Relaxed structures: Ba2TiSnO6

In Ba2TiSnO6, every Ba atom was replaced by Sr or Pb. Each began in the structure of Ba2TiSnO6, and the atoms and the lattice relaxed within its symmetry.

Pb2TiSnO6 (Fm-3m), held on the lattice of Ba2TiSnO6, relaxed in PBEsol (VASP):
{"group": "Fm-3m", "cell": {"a": 8.117}, "sites": [["O", "24e", 0, 0, 0.2562], ["Pb", "8c", 0.25, 0.25, 0.25], ["Sn", "4a", 0, 0, 0], ["Ti", "4b", 0, 0, 0.5]]}
